Relaxed structures from a DFT study of Si on Sb's site in Sb2Se3 (Pnma)

They can include metastable forms and reference structures, such as a clean host or a free molecule. Learned potentials proposed many of the starting structures, and made any amorphous part.

A periodic cell (Sb23Se36Si, charge -1), relaxed in r2SCAN+rVV10:
60
Lattice="0 0 -11.609 0 -11.9659 0 -12.0115 0 0" pbc="T T T"
Sb -4.263 -8.97 -11.168
Sb -4.276 -4.977 -11.176
Sb -4.261 -0.979 -11.172
Se -10.48 -5.026 -10.978
Se -10.496 -9.133 -10.931
Se -10.489 -0.915 -10.926
Se -6.651 -8.98 -10.107
Se -6.649 -4.985 -10.103
Se -6.649 -0.997 -10.111
Sb -11.643 -2.961 -9.65
Si -11.492 -11.003 -9.613
Sb -11.642 -7.067 -9.646
Se -3.467 -10.966 -9.362
Se -3.471 -6.974 -9.363
Se -3.475 -2.987 -9.366
Se -9.526 -10.985 -8.13
Se -9.492 -7 -8.063
Se -9.491 -3.005 -8.062
Sb -5.635 -10.943 -7.801
Sb -5.633 -6.952 -7.785
Sb -5.632 -2.965 -7.778
Se -0.661 -8.969 -7.293
Se -0.638 -4.983 -7.306
Se -0.659 -0.976 -7.303
Se -4.475 -8.945 -6.425
Se -4.461 -4.953 -6.426
Se -4.473 -0.958 -6.42
Sb -10.274 -9.027 -6.306
Sb -10.275 -0.996 -6.308
Sb -10.282 -5.011 -6.238
Sb -1.726 -10.941 -5.357
Sb -1.709 -6.979 -5.391
Sb -1.707 -2.94 -5.403
Se -7.552 -11.009 -5.17
Se -7.544 -7.018 -5.176
Se -7.542 -3.031 -5.171
Se -11.35 -10.971 -4.33
Se -11.351 -6.98 -4.316
Se -11.351 -2.991 -4.328
Sb -6.392 -9.009 -3.809
Sb -6.383 -5.02 -3.804
Sb -6.386 -1.028 -3.807
Se -2.495 -8.952 -3.559
Se -2.503 -4.965 -3.573
Se -2.49 -0.982 -3.563
Se -8.558 -8.985 -2.236
Se -8.554 -4.996 -2.242
Se -8.556 -1.006 -2.239
Sb -0.355 -4.952 -2.033
Sb -0.355 -0.927 -1.952
Sb -0.359 -8.973 -1.945
Se -5.385 -10.969 -1.485
Se -5.403 -6.989 -1.485
Se -5.4 -2.995 -1.49
Se -1.56 -10.928 -0.615
Se -1.512 -6.947 -0.616
Se -1.514 -2.931 -0.622
Sb -7.773 -10.991 -0.418
Sb -7.793 -7.009 -0.422
Sb -7.787 -3 -0.421

A periodic cell (Sb23Se36Si, charge +1), relaxed in r2SCAN+rVV10:
60
Lattice="0 0 -11.609 0 -11.9659 0 -12.0115 0 0" pbc="T T T"
Sb -4.293 -8.929 -11.154
Sb -4.285 -4.95 -11.155
Sb -4.286 -0.949 -11.164
Se -10.48 -9.069 -10.984
Se -10.562 -4.961 -10.941
Se -11.023 -0.616 -10.7
Se -6.663 -8.943 -10.089
Se -6.661 -4.939 -10.083
Se -6.65 -0.973 -10.091
Sb -11.702 -7.04 -9.675
Se -3.454 -10.94 -9.385
Si -10.874 -10.705 -9.423
Se -3.489 -6.937 -9.354
Sb -11.774 -2.989 -9.381
Se -3.452 -2.952 -9.352
Se -9.489 -7.013 -8.113
Se -9.137 -11.07 -8.024
Se -9.523 -3.007 -8.034
Se -0.345 -9.576 -7.934
Sb -5.607 -10.912 -7.815
Sb -5.658 -6.927 -7.775
Sb -5.614 -2.928 -7.784
Se -0.64 -5.005 -7.369
Se -0.625 -1.056 -7.219
Sb -10.183 -9.084 -6.393
Se -4.477 -8.913 -6.436
Se -4.501 -4.93 -6.395
Se -4.478 -0.93 -6.395
Sb -10.273 -5.138 -6.253
Sb -10.264 -1.194 -6.083
Sb -1.731 -3.007 -5.496
Sb -1.756 -11.042 -5.365
Sb -1.898 -6.914 -5.288
Se -7.597 -7.008 -5.174
Se -7.598 -2.987 -5.179
Se -7.561 -10.955 -5.123
Se -11.424 -7.122 -4.544
Se -11.389 -10.958 -4.328
Se -11.379 -3.059 -4.341
Sb -6.406 -8.976 -3.776
Sb -6.459 -4.995 -3.794
Sb -6.47 -1.008 -3.748
Se -2.59 -8.931 -3.584
Se -2.52 -1.001 -3.644
Se -2.471 -5.022 -3.539
Se -8.573 -8.942 -2.22
Se -8.615 -4.968 -2.215
Se -8.647 -0.982 -2.192
Sb -0.456 -8.983 -2.039
Sb -0.417 -0.901 -2.012
Sb -0.277 -4.981 -1.86
Se -5.417 -10.946 -1.48
Se -5.404 -6.927 -1.477
Se -5.444 -2.974 -1.485
Se -1.694 -10.902 -0.76
Se -1.557 -2.977 -0.706
Se -1.53 -6.954 -0.585
Sb -7.798 -10.952 -0.426
Sb -7.779 -6.96 -0.407
Sb -7.804 -2.998 -0.391

A periodic cell (Sb23Se36Si, charge +3), relaxed in r2SCAN+rVV10:
60
Lattice="0 0 -11.609 0 -11.9659 0 -12.0115 0 0" pbc="T T T"
Sb -4.249 -8.854 -11.159
Sb -4.253 -4.834 -11.224
Sb -4.249 -0.862 -11.157
Se -10.611 -5.206 -10.891
Se -10.429 -1.268 -10.915
Se -11.787 -9.975 -10.671
Se -6.6 -8.846 -10.089
Se -6.605 -4.885 -10.117
Se -6.62 -0.874 -10.111
Sb -11.847 -3.166 -9.725
Se -3.406 -10.853 -9.379
Se -3.405 -6.863 -9.384
Se -3.438 -2.874 -9.393
Si -11.084 -11.706 -9.345
Sb -12.003 -6.93 -9.29
Se -9.335 -10.906 -8.196
Se -9.523 -3.168 -8.151
Se -9.613 -7.149 -8.131
Sb -5.566 -10.843 -7.811
Sb -5.559 -6.84 -7.771
Sb -5.588 -2.866 -7.774
Se -0.455 -0.757 -7.788
Se -0.668 -5.109 -7.356
Se -0.737 -9.04 -7.168
Se -4.446 -8.836 -6.376
Sb -10.178 -5.069 -6.387
Se -4.441 -4.828 -6.377
Sb -10.186 -1.2 -6.352
Se -4.437 -0.865 -6.404
Sb -10.31 -9.028 -6.184
Sb -1.784 -7.083 -5.436
Sb -1.771 -11.015 -5.301
Se -7.589 -6.896 -5.253
Se -7.595 -10.899 -5.225
Se -7.604 -2.876 -5.231
Sb -1.89 -3.01 -5.077
Se -11.332 -2.991 -4.529
Se -11.356 -11.107 -4.319
Se -11.381 -7.049 -4.322
Sb -6.43 -0.897 -3.859
Sb -6.504 -8.9 -3.823
Sb -6.459 -4.911 -3.821
Se -2.475 -9.09 -3.56
Se -2.426 -4.958 -3.462
Se -2.446 -0.975 -3.316
Sb -0.149 -8.882 -2.338
Se -8.645 -8.863 -2.211
Se -8.606 -4.879 -2.228
Se -8.555 -0.89 -2.217
Sb -0.095 -1.071 -2.024
Sb -0.19 -5.017 -1.795
Se -5.389 -6.857 -1.555
Se -5.41 -10.84 -1.518
Se -5.333 -2.89 -1.531
Se -1.459 -7.065 -0.787
Se -1.297 -10.972 -0.615
Se -1.436 -2.997 -0.592
Sb -7.753 -10.867 -0.419
Sb -7.733 -6.848 -0.44
Sb -7.685 -2.904 -0.436

A periodic cell (Sb23Se36Si, atomic moments summing to 0.5 μB), relaxed in r2SCAN+rVV10:
60
Lattice="0 0 -11.609 0 -11.9659 0 -12.0115 0 0" pbc="T T T"
Sb -4.275 -8.962 -11.163
Sb -4.269 -4.966 -11.163
Sb -4.275 -0.973 -11.167
Se -10.51 -5.021 -10.959
Se -10.567 -9.168 -10.909
Se -10.558 -0.875 -10.914
Se -6.655 -8.971 -10.1
Se -6.65 -4.983 -10.102
Se -6.655 -0.99 -10.102
Si -11.12 -11.007 -9.553
Sb -11.672 -7.042 -9.571
Sb -11.672 -2.986 -9.58
Se -3.46 -10.956 -9.369
Se -3.46 -6.97 -9.359
Se -3.459 -2.979 -9.36
Se -9.482 -7.012 -8.065
Se -9.48 -2.982 -8.07
Se -9.383 -10.975 -8.022
Sb -5.627 -10.933 -7.815
Sb -5.627 -6.944 -7.79
Sb -5.625 -2.959 -7.785
Se -0.596 -4.986 -7.371
Se -0.58 -0.929 -7.364
Se -0.594 -9.016 -7.341
Se -4.48 -8.939 -6.423
Se -4.469 -4.948 -6.418
Se -4.477 -0.956 -6.423
Sb -10.239 -4.992 -6.268
Sb -10.259 -8.957 -6.206
Sb -10.251 -1.025 -6.226
Sb -1.73 -10.952 -5.426
Sb -1.723 -6.983 -5.446
Sb -1.721 -2.955 -5.437
Se -7.557 -11 -5.153
Se -7.553 -7.01 -5.18
Se -7.551 -3.021 -5.18
Se -11.359 -6.975 -4.372
Se -11.355 -2.992 -4.377
Se -11.38 -10.969 -4.326
Sb -6.405 -9.001 -3.795
Sb -6.393 -5.013 -3.806
Sb -6.403 -1.024 -3.795
Se -2.513 -8.937 -3.629
Se -2.481 -4.962 -3.619
Se -2.508 -1.009 -3.62
Se -8.581 -8.973 -2.234
Se -8.566 -4.991 -2.238
Se -8.579 -1.01 -2.233
Sb -0.421 -8.979 -1.988
Sb -0.361 -4.945 -1.987
Sb -0.408 -0.929 -1.994
Se -5.385 -10.966 -1.49
Se -5.396 -6.971 -1.489
Se -5.395 -2.998 -1.484
Se -1.626 -10.944 -0.671
Se -1.542 -6.941 -0.642
Se -1.536 -2.951 -0.635
Sb -7.772 -10.982 -0.435
Sb -7.775 -6.985 -0.427
Sb -7.774 -3.008 -0.422

A periodic cell (Sb23Se36Si, charge +2, atomic moments summing to 0.7 μB), relaxed in r2SCAN+rVV10:
60
Lattice="0 0 -11.609 0 -11.9659 0 -12.0115 0 0" pbc="T T T"
Sb -4.256 -8.86 -11.167
Sb -4.246 -4.848 -11.185
Sb -4.24 -0.878 -11.17
Se -10.583 -5.194 -10.933
Se -10.462 -1.144 -10.924
Se -11.47 -9.706 -10.6
Se -6.61 -8.864 -10.086
Se -6.608 -4.901 -10.097
Se -6.612 -0.896 -10.109
Sb -11.765 -3.139 -9.71
Se -3.403 -10.865 -9.392
Sb -11.917 -7.04 -9.354
Se -3.424 -6.883 -9.366
Se -3.432 -2.89 -9.37
Si -10.99 -11.522 -9.349
Se -9.226 -10.976 -8.058
Se -9.587 -7.141 -8.104
Se -9.5 -3.135 -8.131
Sb -5.565 -10.864 -7.831
Sb -5.587 -6.863 -7.79
Sb -5.6 -2.881 -7.788
Se -0.403 -0.653 -7.839
Se -0.661 -5.09 -7.361
Se -0.696 -9.008 -7.185
Se -4.462 -8.86 -6.396
Se -4.468 -4.856 -6.387
Sb -10.183 -1.151 -6.369
Se -4.444 -0.882 -6.418
Sb -10.236 -5.051 -6.342
Sb -10.296 -8.992 -6.125
Sb -1.76 -7.049 -5.478
Sb -1.783 -11.008 -5.353
Se -7.574 -10.917 -5.171
Se -7.594 -6.929 -5.217
Sb -1.871 -3.068 -5.169
Se -7.595 -2.895 -5.209
Se -11.36 -3.001 -4.508
Se -11.39 -11.092 -4.335
Se -11.393 -7.031 -4.325
Sb -6.48 -8.91 -3.794
Sb -6.455 -4.929 -3.818
Sb -6.407 -0.93 -3.832
Se -2.516 -9.068 -3.623
Se -2.463 -4.973 -3.489
Se -2.506 -1.038 -3.448
Sb -0.283 -8.989 -2.239
Se -8.633 -8.883 -2.196
Se -8.6 -4.894 -2.224
Se -8.547 -0.913 -2.213
Sb -0.25 -1.039 -2.026
Sb -0.236 -5.021 -1.846
Se -5.404 -10.868 -1.485
Se -5.39 -6.867 -1.529
Se -5.348 -2.918 -1.512
Se -1.469 -11.008 -0.746
Se -1.486 -7.065 -0.747
Se -1.456 -3.004 -0.578
Sb -7.767 -10.885 -0.412
Sb -7.745 -6.862 -0.428
Sb -7.711 -2.908 -0.427

A periodic cell (Sb23Se36Si, charge -1), relaxed in r2SCAN+rVV10:
60
Lattice="0 0 -11.609 0 -11.9659 0 -12.0115 0 0" pbc="T T T"
Sb -4.312 -9 -11.212
Sb -4.311 -0.952 -11.212
Sb -4.251 -4.973 -11.146
Se -10.445 -8.996 -10.959
Se -10.48 -5.027 -10.974
Se -10.445 -1.06 -10.958
Se -6.646 -8.994 -10.101
Se -6.629 -4.984 -10.092
Se -6.653 -0.962 -10.121
Sb -11.688 -7.02 -9.652
Sb -11.693 -3.018 -9.659
Sb -11.634 -11.002 -9.631
Se -3.458 -10.965 -9.383
Se -3.434 -6.967 -9.381
Se -3.443 -2.989 -9.376
Se -9.525 -6.982 -8.056
Se -9.53 -3.012 -8.06
Se -9.482 -10.978 -8.048
Sb -5.607 -6.977 -7.853
Sb -5.617 -2.956 -7.85
Sb -5.595 -10.944 -7.783
Se -0.647 -8.972 -7.289
Se -0.663 -4.977 -7.26
Se -0.649 -0.982 -7.291
Se -4.439 -8.945 -6.436
Se -4.505 -4.95 -6.42
Se -4.452 -0.968 -6.431
Sb -10.265 -8.985 -6.252
Sb -10.268 -1.014 -6.255
Sb -10.274 -4.998 -6.243
Sb -1.748 -10.944 -5.36
Sb -1.754 -6.949 -5.37
Sb -1.754 -2.976 -5.368
Se -7.547 -11.003 -5.193
Se -7.578 -7.042 -5.177
Se -7.585 -3.011 -5.176
Se -11.364 -10.967 -4.318
Se -11.373 -6.981 -4.322
Se -11.371 -2.985 -4.32
Sb -6.41 -9.007 -3.792
Sb -6.451 -5.021 -3.82
Sb -6.406 -1.03 -3.808
Se -2.501 -4.966 -3.555
Se -2.496 -8.958 -3.544
Se -2.497 -0.974 -3.544
Se -8.491 -9.126 -2.153
Se -8.573 -4.994 -2.207
Se -8.482 -0.86 -2.158
Sb -0.323 -8.936 -1.995
Sb -0.316 -4.949 -2.002
Sb -0.323 -0.957 -1.997
Se -5.393 -6.987 -1.506
Se -5.388 -2.988 -1.512
Se -5.446 -10.966 -1.448
Se -1.489 -10.921 -0.625
Se -1.518 -6.93 -0.647
Se -1.516 -2.95 -0.647
Si -7.689 -10.99 -0.521
Sb -7.758 -7.073 -0.42
Sb -7.747 -2.925 -0.417

A periodic cell (Sb23Se36Si, charge +1), relaxed in r2SCAN+rVV10:
60
Lattice="0 0 -11.609 0 -11.9659 0 -12.0115 0 0" pbc="T T T"
Sb -4.283 -4.796 -11.223
Sb -4.273 -0.812 -11.245
Sb -4.15 -8.812 -11.018
Se -10.493 -5.047 -10.964
Se -10.484 -1.077 -10.981
Se -10.464 -9.037 -10.94
Se -6.889 -0.372 -10.666
Se -6.674 -4.963 -10.117
Se -6.563 -8.866 -9.977
Sb -11.673 -11.028 -9.631
Sb -11.68 -7.05 -9.639
Sb -11.708 -3.04 -9.645
Se -3.683 -2.785 -9.409
Se -3.472 -10.941 -9.301
Se -3.438 -6.886 -9.279
Se -9.521 -11.014 -8.022
Se -9.526 -7.012 -8.022
Se -9.564 -3.025 -8.039
Sb -5.705 -6.953 -7.905
Sb -5.684 -10.876 -7.747
Sb -5.794 -2.953 -7.668
Se -0.67 -9 -7.272
Se -0.679 -1.02 -7.26
Se -0.675 -5.008 -7.248
Se -4.511 -4.848 -6.469
Se -4.552 -8.922 -6.403
Se -4.482 -0.958 -6.418
Sb -10.301 -9.013 -6.241
Sb -10.298 -5.029 -6.225
Sb -10.305 -1.037 -6.24
Sb -1.764 -6.99 -5.355
Sb -1.747 -10.979 -5.336
Sb -1.749 -3.021 -5.345
Se -7.486 -11.015 -5.191
Se -7.574 -3.066 -5.2
Se -7.694 -7.072 -4.98
Se -11.391 -10.994 -4.277
Se -11.405 -7.002 -4.299
Se -11.391 -3.033 -4.253
Sb -6.184 -1.073 -4.062
Sb -6.326 -9.022 -3.778
Sb -6.429 -5.067 -3.76
Se -2.511 -8.975 -3.533
Se -2.561 -5.009 -3.537
Se -2.503 -1.019 -3.536
Se -8.422 -0.941 -2.298
Se -8.558 -4.962 -2.171
Sb -0.365 -8.964 -1.952
Sb -0.396 -4.975 -1.992
Sb -0.349 -0.994 -1.971
Se -5.058 -11.012 -1.862
Se -8.316 -9.427 -1.861
Se -5.351 -2.966 -1.461
Se -5.345 -6.964 -1.437
Si -7.177 -11.32 -1.151
Se -1.521 -10.96 -0.582
Se -1.56 -6.981 -0.588
Se -1.57 -2.975 -0.611
Sb -7.798 -2.958 -0.501
Sb -7.636 -7.001 -0.212

A periodic cell (Sb23Se36Si, atomic moments summing to 0.6 μB), relaxed in r2SCAN+rVV10:
60
Lattice="0 0 -11.609 0 -11.9659 0 -12.0115 0 0" pbc="T T T"
Sb -4.234 -8.958 -11.207
Sb -4.298 -4.959 -11.169
Sb -4.231 -0.958 -11.196
Se -10.45 -9.019 -10.962
Se -10.497 -5.038 -10.976
Se -10.461 -1.06 -10.959
Se -6.693 -9.149 -10.32
Se -6.689 -0.806 -10.31
Se -6.667 -4.977 -10.088
Sb -11.689 -7.037 -9.652
Sb -11.699 -3.031 -9.651
Sb -11.652 -11.011 -9.624
Se -3.456 -10.951 -9.368
Se -3.512 -6.988 -9.362
Se -3.521 -2.952 -9.356
Se -9.498 -10.992 -8.039
Se -9.537 -6.996 -8.046
Se -9.543 -3.02 -8.047
Sb -5.619 -10.931 -7.758
Sb -5.686 -6.962 -7.813
Sb -5.696 -2.942 -7.81
Se -0.658 -8.985 -7.276
Se -0.672 -4.994 -7.265
Se -0.663 -1 -7.278
Se -4.558 -4.947 -6.476
Se -4.46 -8.926 -6.428
Se -4.472 -0.963 -6.425
Sb -10.281 -8.997 -6.246
Sb -10.292 -5.011 -6.242
Sb -10.286 -1.029 -6.248
Sb -1.757 -6.968 -5.355
Sb -1.759 -2.981 -5.351
Sb -1.744 -10.959 -5.347
Se -7.519 -10.984 -5.199
Se -7.597 -7.035 -5.136
Se -7.607 -2.972 -5.138
Se -11.378 -10.977 -4.29
Se -11.391 -6.987 -4.301
Se -11.39 -3.001 -4.302
Sb -6.347 -8.998 -3.831
Sb -6.471 -4.997 -3.767
Sb -6.359 -1.003 -3.827
Se -2.497 -8.97 -3.533
Se -2.544 -4.979 -3.545
Se -2.494 -0.99 -3.53
Se -8.596 -4.982 -2.214
Se -8.409 -9.204 -2.1
Se -8.418 -0.757 -2.083
Sb -0.328 -8.946 -1.982
Sb -0.368 -4.964 -1.988
Sb -0.322 -0.976 -1.975
Se -5.215 -10.96 -1.588
Se -5.373 -6.959 -1.495
Se -5.373 -2.993 -1.499
Si -7.334 -10.963 -0.639
Se -1.489 -10.939 -0.61
Se -1.545 -6.956 -0.624
Se -1.542 -2.957 -0.623
Sb -7.75 -7.067 -0.42
Sb -7.743 -2.903 -0.414

A periodic cell (Sb23Se36Si, atomic moments summing to 0.6 μB), relaxed in r2SCAN+rVV10:
60
Lattice="0 0 -11.609 0 -11.9659 0 -12.0115 0 0" pbc="T T T"
Sb -4.238 -8.973 -11.198
Sb -4.274 -4.967 -11.177
Sb -4.238 -0.958 -11.209
Se -10.462 -8.993 -10.967
Se -10.483 -5.027 -10.98
Se -10.46 -1.061 -10.967
Se -6.681 -0.819 -10.29
Se -6.664 -9.11 -10.232
Se -6.657 -4.986 -10.109
Sb -11.64 -11.002 -9.63
Sb -11.682 -7.014 -9.645
Sb -11.681 -3.021 -9.645
Se -3.451 -10.964 -9.359
Se -3.488 -6.975 -9.364
Se -3.515 -2.969 -9.359
Se -9.52 -6.982 -8.052
Se -9.522 -3.004 -8.053
Se -9.491 -10.977 -8.04
Sb -5.62 -10.943 -7.783
Sb -5.669 -6.988 -7.846
Sb -5.678 -2.959 -7.81
Se -0.654 -8.969 -7.289
Se -0.664 -4.975 -7.265
Se -0.654 -0.982 -7.289
Se -4.564 -4.954 -6.461
Se -4.473 -8.935 -6.434
Se -4.479 -0.978 -6.42
Sb -10.278 -8.98 -6.252
Sb -10.278 -1.012 -6.252
Sb -10.282 -4.995 -6.247
Sb -1.738 -10.942 -5.36
Sb -1.752 -6.954 -5.363
Sb -1.751 -2.964 -5.358
Se -7.527 -11.002 -5.205
Se -7.607 -7.052 -5.124
Se -7.605 -2.99 -5.131
Se -11.37 -10.965 -4.306
Se -11.382 -6.972 -4.317
Se -11.378 -2.99 -4.31
Sb -6.344 -1.017 -3.857
Sb -6.358 -9.015 -3.833
Sb -6.453 -5.017 -3.777
Se -2.532 -4.963 -3.558
Se -2.511 -8.955 -3.548
Se -2.505 -0.97 -3.545
Se -8.572 -4.996 -2.195
Se -8.393 -9.234 -2.075
Se -8.396 -0.768 -2.088
Sb -0.346 -8.932 -1.989
Sb -0.36 -4.949 -1.993
Sb -0.338 -0.958 -1.988
Se -5.197 -10.965 -1.579
Se -5.371 -6.983 -1.493
Se -5.372 -2.993 -1.503
Si -7.339 -11.021 -0.678
Se -1.501 -10.92 -0.618
Se -1.547 -6.935 -0.632
Se -1.539 -2.942 -0.631
Sb -7.735 -7.073 -0.391
Sb -7.738 -2.946 -0.408

A periodic cell (Sb47Se72Si, charge -1), relaxed in r2SCAN+rVV10:
120
Lattice="0 11.9659 11.609 0 11.9659 -11.609 -12.0115 0 11.609" pbc="T T T"
Se -0.648 10.968 -7.291
Se -0.649 14.953 -7.29
Sb -1.751 8.971 -5.361
Sb -1.757 12.962 -5.348
Sb -6.38 10.951 -3.811
Se -2.536 6.98 -3.547
Se -2.528 10.968 -3.537
Se -2.528 14.955 -3.538
Se -8.544 10.96 -2.24
Sb -0.364 2.986 -1.986
Sb -0.358 6.97 -1.989
Sb -0.348 10.964 -1.982
Sb -0.346 14.952 -1.983
Sb -0.357 18.945 -1.987
Se -5.378 8.96 -1.504
Se -5.38 12.962 -1.502
Se -5.38 16.962 -1.505
Se -1.539 4.985 -0.625
Se -1.535 8.972 -0.627
Se -1.519 12.961 -0.617
Se -1.536 16.947 -0.628
Se -1.54 20.935 -0.625
Sb -7.757 8.928 -0.457
Sb -7.751 12.955 -0.427
Sb -4.277 10.969 0.437
Sb -4.28 14.965 0.436
Sb -4.26 6.96 0.463
Sb -4.259 18.971 0.461
Se -10.481 10.965 0.64
Se -6.641 6.975 1.51
Se -6.652 10.96 1.493
Se -6.653 14.962 1.492
Sb -11.663 12.964 1.99
Se -3.486 8.98 2.247
Se -3.478 12.965 2.237
Se -3.485 16.947 2.248
Se -3.454 4.998 2.254
Se -3.458 20.93 2.251
Se -9.489 8.971 3.558
Se -9.49 12.962 3.555
Se -9.486 16.951 3.559
Sb -5.647 4.963 3.752
Sb -5.643 8.969 3.834
Sb -5.642 12.966 3.816
Sb -5.642 16.961 3.835
Sb -5.65 20.967 3.755
Se -0.649 6.975 4.328
Se -0.641 10.969 4.313
Se -0.645 14.953 4.315
Se -0.651 18.948 4.327
Se -4.475 2.997 5.182
Se -4.484 6.985 5.186
Se -4.458 10.976 5.173
Se -4.457 14.95 5.173
Se -4.483 18.942 5.185
Se -4.475 22.927 5.182
Sb -10.275 6.976 5.371
Sb -10.273 10.965 5.366
Sb -10.275 14.956 5.367
Sb -10.272 18.947 5.371
Sb -1.753 4.989 6.249
Sb -1.753 8.971 6.249
Sb -1.75 12.961 6.25
Sb -1.757 16.954 6.249
Se -7.551 0.993 6.44
Se -7.56 4.986 6.434
Se -7.559 8.996 6.448
Se -7.542 12.959 6.424
Se -7.557 16.926 6.449
Se -7.559 20.932 6.436
Se -11.382 4.985 7.305
Se -11.378 8.976 7.304
Se -11.377 12.962 7.305
Se -11.379 16.948 7.305
Sb -6.38 2.996 7.797
Sb -6.391 6.981 7.793
Sb -6.368 10.976 7.809
Sb -6.37 14.937 7.813
Sb -6.39 18.932 7.796
Se -2.534 6.98 8.062
Se -2.537 10.968 8.061
Se -2.536 14.954 8.06
Se -8.543 2.99 9.369
Se -8.543 7.016 9.376
Se -8.475 11.093 9.431
Se -8.477 14.825 9.432
Se -8.542 18.901 9.377
Sb -0.365 10.965 9.624
Se -5.373 8.991 10.122
Se -5.374 16.93 10.121
Se -5.445 12.963 10.18
Si -7.715 12.949 11.036
Se -1.539 12.961 10.989
Sb -7.76 5.018 11.151
Sb -7.736 9.077 11.215
Sb -7.737 16.834 11.213
Sb -4.314 11.011 12.027
Sb -4.313 14.923 12.03
Se -10.48 2.993 12.248
Se -10.478 6.978 12.243
Se -10.445 10.961 12.247
Se -10.444 14.965 12.247
Se -10.479 18.948 12.244
Se -6.642 6.985 13.116
Se -6.656 10.991 13.135
Se -6.654 14.934 13.143
Sb -11.659 4.992 13.604
Sb -11.662 8.989 13.579
Sb -11.62 12.965 13.592
Sb -11.662 16.94 13.579
Sb -11.663 20.937 13.603
Se -3.486 12.964 13.864
Se -9.495 8.969 15.168
Se -9.465 12.962 15.175
Se -9.495 16.953 15.167
Sb -5.639 12.965 15.439
Sb -10.269 10.967 16.973
Sb -10.272 14.954 16.974
Se -11.378 8.974 18.914
Se -11.378 12.962 18.916

A periodic cell (Sb47Se72Si, charge +1), relaxed in r2SCAN+rVV10:
120
Lattice="0 11.9659 11.609 0 11.9659 -11.609 -12.0115 0 11.609" pbc="T T T"
Se -0.641 10.995 -7.301
Se -0.632 14.978 -7.311
Se -4.439 10.992 -6.351
Sb -1.727 8.996 -5.344
Sb -1.714 12.991 -5.336
Sb -6.339 11.002 -3.785
Se -2.543 7.002 -3.557
Se -2.512 11.001 -3.535
Se -2.508 14.982 -3.538
Se -8.535 11.003 -2.237
Sb -0.348 3.013 -2
Sb -0.368 7.003 -2.007
Sb -0.34 10.992 -1.978
Sb -0.342 14.974 -1.952
Sb -0.37 18.961 -1.978
Se -5.377 9.002 -1.461
Se -5.372 13.024 -1.484
Se -5.362 17.021 -1.481
Se -1.517 5.002 -0.62
Se -1.525 8.995 -0.621
Se -1.522 12.984 -0.608
Se -1.545 16.962 -0.607
Se -1.55 20.962 -0.619
Sb -7.799 8.994 -0.461
Sb -7.754 12.994 -0.426
Sb -4.237 7.065 0.383
Sb -4.307 19.114 0.416
Sb -4.266 11.058 0.453
Sb -4.245 15.074 0.451
Se -10.481 10.976 0.625
Se -6.622 6.986 1.495
Se -6.641 11.027 1.517
Se -6.634 15.034 1.517
Sb -11.649 12.988 1.978
Se -3.47 9.012 2.223
Se -3.678 21.163 2.207
Se -3.414 5.059 2.291
Se -3.455 13.036 2.257
Se -3.508 17.041 2.273
Se -9.493 8.995 3.536
Se -9.474 12.975 3.543
Se -9.456 16.971 3.558
Sb -5.678 13.054 3.725
Sb -5.663 4.993 3.761
Sb -5.634 8.973 3.793
Sb -5.684 17.036 3.762
Sb -5.764 21.034 3.971
Se -0.623 6.991 4.308
Se -0.628 10.981 4.313
Se -0.639 14.973 4.316
Se -0.649 18.978 4.317
Se -4.459 11.01 5.104
Se -4.512 19.064 5.137
Se -4.465 3 5.173
Se -4.436 7.025 5.162
Se -4.534 15.044 5.188
Sb -10.272 7.003 5.347
Sb -10.272 10.99 5.345
Sb -10.265 14.984 5.345
Sb -10.26 18.964 5.371
Sb -1.714 8.973 6.234
Sb -1.726 12.966 6.242
Sb -1.741 16.958 6.237
Sb -1.725 5.01 6.254
Se -7.539 8.955 6.336
Se -7.532 5.011 6.421
Se -7.491 12.962 6.372
Se -7.523 1.024 6.461
Se -7.541 20.968 6.486
Se -7.665 16.922 6.599
Se -11.377 5.014 7.297
Se -11.359 8.994 7.32
Se -11.345 12.983 7.314
Se -11.354 16.97 7.294
Sb -6.157 10.934 7.468
Sb -6.317 6.99 7.709
Sb -6.296 14.935 7.749
Sb -6.361 3.031 7.834
Sb -6.424 18.919 7.903
Se -2.495 10.959 8.039
Se -2.515 14.981 8.041
Se -2.529 6.991 8.054
Se -8.381 11.03 9.242
Se -8.512 7.033 9.308
Se -8.533 3.028 9.366
Se -8.556 18.946 9.448
Sb -0.332 10.968 9.628
Se -5.038 12.938 9.737
Se -8.302 14.509 9.739
Se -5.327 9.016 10.11
Se -5.34 16.953 10.149
Si -7.16 12.608 10.419
Se -1.498 12.97 10.982
Sb -7.759 9.017 11.075
Sb -7.756 5.066 11.158
Sb -7.612 16.875 11.403
Sb -4.26 11.113 11.92
Se -10.463 3.011 12.229
Se -10.459 7.013 12.214
Se -10.448 10.992 12.209
Sb -4.149 15.068 12.181
Se -10.488 18.964 12.242
Se -10.46 14.996 12.255
Se -6.878 11.567 12.513
Se -6.689 7.068 13.082
Se -6.544 15.023 13.211
Sb -11.619 5.019 13.592
Sb -11.633 9.014 13.566
Sb -11.622 12.983 13.581
Sb -11.671 16.965 13.588
Sb -11.675 20.957 13.601
Se -3.479 12.967 13.883
Se -9.479 9.002 15.165
Se -9.468 12.983 15.178
Se -9.491 16.973 15.161
Sb -5.628 12.988 15.527
Sb -10.257 10.979 16.97
Sb -10.267 14.971 16.974
Se -11.35 8.973 18.917
Se -11.366 12.983 18.918
